Relaxed structures: Mn5O8

In Mn5O8, every O atom was replaced by S or Se. Each began in the structure of Mn5O8, and the atoms and the lattice relaxed within its symmetry.

Mn5O8 (C2/m), spin-polarized, relaxed in PBEsol (VASP):
{"group": "C2/m", "cell": {"a": 9.565, "b": 5.659, "c": 4.857, "beta": 99.12}, "sites": [["Mn", "2c", 0, 0, 0.5], ["Mn", "4g", 0, 0.2541, 0], ["Mn", "4i", 0.2102, 0.5, 0.582], ["O", "4i", 0.1027, 0, 0.8625], ["O", "4i", 0.1048, 0.5, 0.8807], ["O", "8j", 0.1177, 0.2289, 0.3575]]}
